Relaxed structures: YGa2

One point defect at a time was put into YGa2: Ga vacancy; Y vacancy; Ga-on-Y antisite. The perfect cell has 24 atoms. Its lattice was held, and the atoms relaxed.

A neutral Ga vacancy in YGa2 (P6/mmm), 24-atom cell, relaxed in r2SCAN (VASP):
{"group": "P-6m2", "cell": {"a": 8.342, "c": 8.282}, "sites": [["Ga", "1a", 0, 0, 0], ["Ga", "1e", "2/3", "1/3", 0], ["Ga", "1f", "2/3", "1/3", 0.5], ["Ga", "3j", 0.0003, 0.5002, 0], ["Ga", "3j", 0.1662, 0.3325, 0], ["Ga", "3k", 0.0074, 0.5037, 0.5], ["Ga", "3k", 0.1521, 0.3043, 0.5], ["Y", "2h", "1/3", "2/3", 0.2543], ["Y", "6n", 0.339, 0.1695, 0.252]]}

A neutral Ga vacancy in YGa2 (P6/mmm), 24-atom cell, relaxed in PBE (GPAW):
{"group": "P-6m2", "cell": {"a": 8.465, "c": 8.222}, "sites": [["Ga", "1a", 0, 0, 0], ["Ga", "1e", "2/3", "1/3", 0], ["Ga", "1f", "2/3", "1/3", 0.5], ["Ga", "3j", 0.0005, 0.5002, 0], ["Ga", "3j", 0.1661, 0.3323, 0], ["Ga", "3k", 0.0103, 0.5052, 0.5], ["Ga", "3k", 0.1475, 0.2949, 0.5], ["Y", "2h", "1/3", "2/3", 0.2541], ["Y", "6n", 0.3415, 0.1707, 0.2515]]}

A neutral Y vacancy in YGa2 (P6/mmm), 24-atom cell, relaxed in r2SCAN (VASP):
{"group": "P6/mmm", "cell": {"a": 8.342, "c": 8.282}, "sites": [["Ga", "4h", "1/3", "2/3", 0.2469], ["Ga", "12o", 0.1663, 0.3326, 0.2514], ["Y", "1b", 0, 0, 0.5], ["Y", "3f", 0, 0.5, 0], ["Y", "3g", 0, 0.5, 0.5]]}

A neutral Y vacancy in YGa2 (P6/mmm), 24-atom cell, relaxed in PBE (GPAW):
{"group": "P6/mmm", "cell": {"a": 8.465, "c": 8.222}, "sites": [["Ga", "4h", "1/3", "2/3", 0.2454], ["Ga", "12o", 0.1662, 0.3325, 0.2513], ["Y", "1b", 0, 0, 0.5], ["Y", "3f", 0, 0.5, 0], ["Y", "3g", 0, 0.5, 0.5]]}

A neutral Ga-on-Y antisite in YGa2 (P6/mmm), 24-atom cell, relaxed in r2SCAN (VASP):
{"group": "P6/mmm", "cell": {"a": 8.342, "c": 8.282}, "sites": [["Ga", "1a", 0, 0, 0], ["Ga", "4h", "1/3", "2/3", 0.2358], ["Ga", "12o", 0.1671, 0.3341, 0.2593], ["Y", "1b", 0, 0, 0.5], ["Y", "3f", 0, 0.5, 0], ["Y", "3g", 0, 0.5, 0.5]]}

A neutral Ga-on-Y antisite in YGa2 (P6/mmm), 24-atom cell, relaxed in PBE (GPAW):
{"group": "P6/mmm", "cell": {"a": 8.465, "c": 8.222}, "sites": [["Ga", "1a", 0, 0, 0], ["Ga", "4h", "1/3", "2/3", 0.2308], ["Ga", "12o", 0.1673, 0.3346, 0.2615], ["Y", "1b", 0, 0, 0.5], ["Y", "3f", 0, 0.5, 0], ["Y", "3g", 0, 0.5, 0.5]]}
